Relaxed structures: ScNi9In2

In ScNi9In2, one Sc atom in 4 was replaced by Nb or Lu. All runs used one cell of 48 atoms, in which the atoms and the lattice relaxed.

ScNi9In2 (R-3m), spin-polarized, relaxed in r2SCAN:
{"group": "R-3m", "cell": {"a": 4.795, "c": 23.47}, "sites": [["In", "6c", 0, 0, 0.139], ["Ni", "3b", 0, 0, 0.5], ["Ni", "6c", 0, 0, 0.3339], ["Ni", "18h", 0.0027, 0.5013, 0.9173], ["Sc", "3a", 0, 0, 0]]}

ScNi9In2 (R-3m), spin-polarized, relaxed in PBEsol:
{"group": "R-3m", "cell": {"a": 4.771, "c": 23.411}, "sites": [["In", "6c", 0, 0, 0.1389], ["Ni", "3b", 0, 0, 0.5], ["Ni", "6c", 0, 0, 0.3338], ["Ni", "18h", 0.0027, 0.5013, 0.9171], ["Sc", "3a", 0, 0, 0]]}

Nb substituting for Sc in ScNi9In2 (R-3m), 1 in 4, spin-polarized, relaxed in r2SCAN:
{"group": "R-3m", "cell": {"a": 9.56, "c": 23.477}, "sites": [["In", "6c", 0, 0, 0.1389], ["In", "18h", 0.0001, 0.5001, 0.1387], ["Nb", "3a", 0, 0, 0], ["Ni", "3b", 0, 0, 0.5], ["Ni", "6c", 0, 0, 0.3341], ["Ni", "9d", 0, 0.5, 0.5], ["Ni", "18h", 0.0065, 0.5032, 0.666], ["Ni", "18h", 0.0829, 0.1658, 0.7486], ["Ni", "18h", 0.0842, 0.1685, 0.5845], ["Ni", "36i", 0.0014, 0.2494, 0.0829], ["Sc", "9e", 0, 0.5, 0]]}

Nb substituting for Sc in ScNi9In2 (R-3m), 1 in 4, spin-polarized, relaxed in PBEsol:
{"group": "R-3m", "cell": {"a": 9.515, "c": 23.421}, "sites": [["In", "6c", 0, 0, 0.1392], ["In", "18h", 0.0003, 0.5002, 0.1385], ["Nb", "3a", 0, 0, 0], ["Ni", "3b", 0, 0, 0.5], ["Ni", "6c", 0, 0, 0.3339], ["Ni", "9d", 0, 0.5, 0.5], ["Ni", "18h", 0.0071, 0.5035, 0.6662], ["Ni", "18h", 0.0829, 0.1658, 0.7489], ["Ni", "18h", 0.0842, 0.1684, 0.5843], ["Ni", "36i", 0.0014, 0.2492, 0.0832], ["Sc", "9e", 0, 0.5, 0]]}

Lu substituting for Sc in ScNi9In2 (R-3m), 1 in 4, spin-polarized, relaxed in r2SCAN:
{"group": "R-3m", "cell": {"a": 9.61, "c": 23.459}, "sites": [["In", "6c", 0, 0, 0.1395], ["In", "18h", 0.0002, 0.5001, 0.1392], ["Lu", "3a", 0, 0, 0], ["Ni", "3b", 0, 0, 0.5], ["Ni", "6c", 0, 0, 0.3339], ["Ni", "9d", 0, 0.5, 0.5], ["Ni", "18h", 0.0053, 0.5027, 0.3339], ["Ni", "18h", 0.0824, 0.1649, 0.7499], ["Ni", "18h", 0.0838, 0.1677, 0.5836], ["Ni", "36i", 0.0013, 0.2511, 0.0824], ["Sc", "9e", 0, 0.5, 0]]}

Lu substituting for Sc in ScNi9In2 (R-3m), 1 in 4, spin-polarized, relaxed in PBEsol:
{"group": "R-3m", "cell": {"a": 9.562, "c": 23.4}, "sites": [["In", "6c", 0, 0, 0.1394], ["In", "18h", 0.0002, 0.5001, 0.1391], ["Lu", "3a", 0, 0, 0], ["Ni", "3b", 0, 0, 0.5], ["Ni", "6c", 0, 0, 0.3338], ["Ni", "9d", 0, 0.5, 0.5], ["Ni", "18h", 0.0056, 0.5028, 0.3338], ["Ni", "18h", 0.0824, 0.1649, 0.7501], ["Ni", "18h", 0.0839, 0.1677, 0.5833], ["Ni", "36i", 0.0013, 0.2511, 0.0826], ["Sc", "9e", 0, 0.5, 0]]}
